Relaxed structures: WO3

A uniaxial stress strained WO3 along [100]. Positive strain is tensile. The atoms and the rest of the lattice relaxed, so that the only stress is the imposed one.

WO3 (Cmcm), relaxed in revPBE (SIESTA):
{"group": "Cmcm", "cell": {"a": 5.534, "b": 5.583, "c": 7.516}, "sites": [["O", "4a", 0, 0, 0], ["O", "8g", 0.2476, 0.2685, 0.75], ["W", "4c", 0, 0.0629, 0.75]]}

WO3 (Cmcm), -1% uniaxial strain along [100], relaxed in PBE (our DFT code) (doubtful):
{"group": "Cmcm", "cell": {"a": 5.463, "b": 5.579, "c": 7.505}, "sites": [["O", "4a", 0, 0, 0], ["O", "8g", 0.2483, 0.2664, 0.25], ["W", "4c", 0, 0.06, 0.25]]}

WO3 (Cmcm), -1% uniaxial strain along [100], relaxed in r2SCAN (VASP):
{"group": "Cmcm", "cell": {"a": 5.412, "b": 5.522, "c": 7.492}, "sites": [["O", "4a", 0, 0, 0], ["O", "8g", 0.2499, 0.2336, 0.75], ["W", "4c", 0, 0.0564, 0.25]]}

WO3 (Cmcm), -2% uniaxial strain along [100], relaxed in PBE (our DFT code) (doubtful):
{"group": "Cmcm", "cell": {"a": 5.408, "b": 5.604, "c": 7.515}, "sites": [["O", "4a", 0, 0, 0], ["O", "8g", 0.2499, 0.2644, 0.25], ["W", "4c", 0, 0.0578, 0.25]]}

WO3 (Cmcm), -2% uniaxial strain along [100], relaxed in r2SCAN (VASP):
{"group": "Cmcm", "cell": {"a": 5.358, "b": 5.55, "c": 7.502}, "sites": [["O", "4a", 0, 0, 0], ["O", "8g", 0.2485, 0.2356, 0.75], ["W", "4c", 0, 0.0542, 0.25]]}

WO3 (Cmcm), -3% uniaxial strain along [100], relaxed in PBE (our DFT code) (doubtful):
{"group": "Cmcm", "cell": {"a": 5.353, "b": 5.633, "c": 7.526}, "sites": [["O", "4a", 0, 0, 0], ["O", "8g", 0.2486, 0.2378, 0.25], ["W", "4c", 0, 0.0556, 0.75]]}

WO3 (Cmcm), -3% uniaxial strain along [100], relaxed in r2SCAN (VASP):
{"group": "Cmcm", "cell": {"a": 5.303, "b": 5.579, "c": 7.511}, "sites": [["O", "4a", 0, 0, 0], ["O", "8g", 0.2472, 0.2373, 0.25], ["W", "4c", 0, 0.0523, 0.75]]}

WO3 (Cmcm), -3% uniaxial strain along [100], relaxed in revPBE (SIESTA):
{"group": "Cmcm", "cell": {"a": 5.368, "b": 5.664, "c": 7.548}, "sites": [["O", "4a", 0, 0, 0], ["O", "8g", 0.2478, 0.2372, 0.25], ["W", "4c", 0, 0.0568, 0.75]]}

WO3 (Cmcm), -3% uniaxial strain along [100], other dimensions held, relaxed in PBE (our DFT code) (doubtful):
{"group": "Cmcm", "cell": {"a": 5.353, "b": 5.556, "c": 7.492}, "sites": [["O", "4a", 0, 0, 0], ["O", "8g", 0.2482, 0.2345, 0.25], ["W", "4c", 0, 0.0561, 0.75]]}

WO3 (Cmcm), -3% uniaxial strain along [100], other dimensions held, relaxed in r2SCAN (VASP):
{"group": "Cmcm", "cell": {"a": 5.303, "b": 5.497, "c": 7.48}, "sites": [["O", "4a", 0, 0, 0], ["O", "8g", 0.2467, 0.235, 0.25], ["W", "4c", 0, 0.0518, 0.75]]}
